LiLuS2 (I41/amd)

The starting structure is a calculated one from the Alexandria database (agm002158847).

We optimised the atoms and lattice with plane-wave PBEsol in VASP, keeping the symmetry. For comparison we relaxed it with the hybrid HSE06 (VASP) and the machine-learned potential PET-OMAD-S.

Computing times, on virtual CPUs of a shared Intel Xeon server
Method | k-points | One run
PBEsol (VASP) | 6×6×6 | not given
r2SCAN (GPAW) | 6×6×6 | 5.8 min on 6 CPUs
MS0 (VASP) | 6×6×6 | not given
HSE06 (VASP) | 3×3×3 | not given
PET-OMAD-S | n/a | under 1 s on 1 CPU
One run is the wall time to compute the 8-atom cell from scratch, at fixed geometry with those k-points, plus any analysis of its bands, orbitals and charges, which differs between methods. Semilocal runs correct the energies, forces and stresses of HSE06 (VASP) for a coarse k-mesh, and a single run's time leaves them out.

The formation energy's elemental references include the S8 molecule. The HSE06 k-mesh is coarse, which can put its gap about 0.05 eV off.

The crystal is tetragonal (I41/amd). Its primitive cell in POSCAR format:
LiLuS2
1.0
-2.6396 2.6396 5.3965
2.6396 -2.6396 5.3965
2.6396 2.6396 -5.3965
Li S Lu
2 4 2
Direct
0.25 0.75 0.5
0.5 0.5 0
0.7552 0.7552 0
0.9948 0.4948 0.5
0.5052 0.0052 0.5
0.2448 0.2448 0
0 0 0
0.75 0.25 0.5

Li has 6 S at 2.64 to 2.75 Å; Lu has 6 S at 2.64 Å.

Property | Method and value
Band gap (eV) | PBEsol gives 1.72, HSE06 gives 2.98
Formation energy (eV/atom) | PBEsol gives −1.862, HSE06 gives −1.997, PET-OMAD-S gives −1.731
Volume per atom (Å³) | PBEsol gives 18.80, HSE06 gives 19.59, PET-OMAD-S gives 18.76
Bulk modulus (GPa) | PBEsol gives 63, PET-OMAD-S gives 60
Harmonic-mean electron mass (m_e) | PBEsol gives 0.335, HSE06 gives 0.349
Harmonic-mean hole mass (m_e) | PBEsol gives 0.51, HSE06 gives 0.55

In PBEsol the gap is direct; the valence edge is mainly S p; the conduction edge is mainly Lu d.

A sample of this composition has been made, with a cell that fits R-3m (quoted by Havlák et al., 2015).

At 0 K, PBEsol finds no imaginary vibration at the zone centre.